Relaxed structures: HfZr2O6

In HfZr2O6, every O atom was replaced by S or Se. Each began in the structure of HfZr2O6, and the atoms and the lattice relaxed within its symmetry.

HfZr2O6 (Immm), unstable to distortion according to a learned potential, relaxed in LDA (VASP):
{"group": "Immm", "cell": {"a": 3.548, "b": 5.018, "c": 10.643}, "sites": [["Hf", "2c", 0, 0, 0.5], ["O", "4g", 0, 0.2526, 0], ["O", "8l", 0, 0.2487, 0.3344], ["Zr", "4i", 0, 0, 0.1663]]}

HfZr2S6 (Immm), unstable to distortion according to a learned potential, relaxed in LDA (VASP):
{"group": "Immm", "cell": {"a": 4.345, "b": 6.133, "c": 13.005}, "sites": [["Hf", "2c", 0, 0, 0.5], ["S", "4g", 0, 0.2535, 0], ["S", "8l", 0, 0.2487, 0.3346], ["Zr", "4i", 0, 0, 0.1661]]}

HfZr2Se6 (Immm), unstable to distortion according to a learned potential, relaxed in LDA (VASP):
{"group": "Immm", "cell": {"a": 4.095, "b": 6.588, "c": 14.681}, "sites": [["Hf", "2c", 0, 0, 0.5], ["Se", "4g", 0, 0.2286, 0], ["Se", "8l", 0, 0.2241, 0.3339], ["Zr", "4i", 0, 0, 0.1674]]}
